In4GaP5 (Imm2)

The starting structure is that of GaAl4Sb5 (Imm2), with Sb replaced by P and Al replaced by In.

We optimised the atoms and lattice with plane-wave PBEsol in VASP, keeping the symmetry. We then ran the hybrid PBE0@PBE (GPAW) on the result. For comparison we relaxed it with the machine-learned potential PET-MAD-S 1.6.

Computing times, on virtual CPUs of a shared server
Method | k-points | One run
PBEsol (VASP) | 6×6×6 | not given
PBE0@PBE (GPAW) | 4×4×4 | 13 min on 8 CPUs
PET-MAD-S 1.6 | n/a | under 1 s on 1 CPU
One run is the wall time to compute the 10-atom cell from scratch, at fixed geometry with those k-points, plus any analysis of its bands, orbitals and charges, which differs between methods.

The formation energy's elemental references include orthorhombic P.

The crystal is orthorhombic (Imm2). Its primitive cell in extended XYZ format, in Å:
10
Lattice="-4.0907 0 0 0 0 -5.7898 2.0453 -10.2406 -2.8949" pbc="T T T"
P -2.045 0 -4.52
P -2.045 -8.322 -4.293
P 0 -6.15 -7.19
P -2.045 -4.091 -4.295
P 0 -1.919 -1.398
Ga 0 0 -0.019
In 0 -8.27 -5.796
In -2.045 -6.2 -2.886
In 0 -4.04 -5.781
In -2.045 -1.97 -2.901

In has 4 P at 2.53 to 2.55 Å; Ga has 4 P at 2.36 to 2.42 Å.

Band gap (eV): PBEsol gives 0.68, PBE0@PBE gives 2.09
Formation energy (eV/atom): PBEsol gives −0.232, PET-MAD-S 1.6 gives −0.391
Volume per atom (Å³): PBEsol gives 24.25, PET-MAD-S 1.6 gives 24.54
Bulk modulus (GPa): PBEsol gives 69, PET-MAD-S 1.6 gives 67
Harmonic-mean electron mass (m_e): PBEsol gives 0.058
Harmonic-mean hole mass (m_e): PBEsol gives 0.13
Shear modulus (GPa): PBEsol gives 35, PET-MAD-S 1.6 gives 34
Highest TO phonon at Γ (cm⁻¹): PBEsol gives 350, PET-MAD-S 1.6 gives 352

In PBEsol the gap is direct; the valence edge is mainly P p; the conduction edge is mainly P s and In s.

At 0 K, PBEsol finds no imaginary vibration at the zone centre.